Relaxed structures: CaYAlO4

In CaYAlO4, every Al atom was replaced by Sc or Ga. Each began in the structure of CaYAlO4, and the atoms and the lattice relaxed within its symmetry.

CaYAlO4 (I4mm), unstable to distortion according to a learned potential, relaxed in PBE (VASP):
{"group": "I4mm", "cell": {"a": 3.676, "c": 11.868}, "sites": [["Al", "2a", 0, 0, 0.9949], ["Ca", "2a", 0, 0, 0.3558], ["O", "2a", 0, 0, 0.1674], ["O", "2a", 0, 0, 0.8293], ["O", "4b", 0, 0.5, 0.0057], ["Y", "2a", 0, 0, 0.6412]]}

CaYGaO4 (I4mm), held on the lattice of CaYAlO4, relaxed in PBE (VASP):
{"group": "I4mm", "cell": {"a": 3.676, "c": 11.868}, "sites": [["Ca", "2a", 0, 0, 0.3551], ["Ga", "2a", 0, 0, 0.9899], ["O", "2a", 0, 0, 0.173], ["O", "2a", 0, 0, 0.824], ["O", "4b", 0, 0.5, 0.0085], ["Y", "2a", 0, 0, 0.6411]]}
